Computed properties of LiRhNiGa (F-43m)

This crystal was modelled from MgIrNiGa (F-43m) by replacing Mg by Li, then replacing Ir by Ru, then replacing Ru by Rh.

Structure relaxed by PBEsol in the program GPAW. Relaxed separately: the machine-learned potential PET-OMat-S and LDA (VASP).

Computing times, on virtual CPUs of a shared AMD EPYC server
Method | k-points | One run
PBEsol (GPAW) | 10×10×10 | 36 s on 2 CPUs
LDA (VASP) | 10×10×10 | not given
r2SCAN (GPAW) | 10×10×10 | 88 s on 2 CPUs
TM (VASP) | 10×10×10 | not given
RPA@r2SCAN (VASP) | n/a | not given
PET-OMat-S | n/a | under 1 s on 1 CPU
PBEsol+DMFT (w2dynamics) | 18×18×18 | not given
One run is the wall time to compute the 4-atom cell from scratch, at fixed geometry with those k-points, plus any analysis of its bands, orbitals and charges, which differs between methods. The RPA's time for a cell covers about twenty starts of its program, on the primitive cell and several k-meshes, which count as one run. DMFT's k-points and times are for primitive cells, which can have fewer atoms, and one run covers its bands and all the iterations of its loop.

The properties listed below are for a state with no moment on Ni. The Fermi velocity is from interpolated bands, which at times puts it 10 to 20% too low. The density of states is a broadened average over interpolated bands, and can be 20% or more from the value at the Fermi level itself.

{"space_group": "F-43m (No. 216)", "abc_angstrom": [5.771, 5.771, 5.771], "angles": [90, 90, 90], "sites": [["Li", "4a", 0, 0, 0], ["Ni", "4c", 0.25, 0.25, 0.25], ["Ga", "4b", 0, 0, 0.5], ["Rh", "4d", 0.25, 0.25, 0.75]]}

At 0 K, PBEsol finds no imaginary vibration at the zone centre. The RPA's numerical error is about 5 meV per atom in a crystal with a clear gap and 15 in one without, or at times three times that, so it doesn't resolve smaller differences. Its formation energies count from magnetic elements whose own energies can be 0.1 to 0.2 eV per atom off. In RPA@r2SCAN (VASP), at the PBEsol geometry and so with some strain energy, this crystal's formation energy from the elements is −0.468 eV/atom.

Property | Method and value
Formation energy (eV/atom) | PBEsol gives −0.447, PET-OMat-S gives −0.461, LDA gives −0.489
Volume per atom (Å³) | PBEsol gives 12.01, PET-OMat-S gives 12.35, LDA gives 11.53
Bulk modulus (GPa) | PBEsol gives 155, PET-OMat-S gives 139, LDA gives 171
Density of states at E_F (states/eV per atom) | PBEsol gives 0.35, LDA gives 0.33
Shear modulus (GPa) | PBEsol gives 70, PET-OMat-S gives 66, LDA gives 76
Debye temperature from elasticity (K) | PBEsol gives 424, PET-OMat-S gives 413, LDA gives 439
Highest phonon at Γ (cm⁻¹) | PBEsol gives 471, PET-OMat-S gives 445, LDA gives 474
Mean Fermi velocity (10⁵ m/s) | PBEsol gives 5.8, LDA gives 6.0

It has no band gap in PBEsol, and the states at the Fermi level are mainly Ni d and Rh d. Dynamical mean-field theory (PBEsol+DMFT in w2dynamics; U = 8.5 eV and J = 0.93 eV on Ni d; U = 4.5 eV and J = 0.67 eV on Rh d) describes the paramagnet at 600 K. Such results depend on U and J. The paramagnet is a Fermi liquid. It has a mass enhancement of 1.4 and no large unscreened d moment.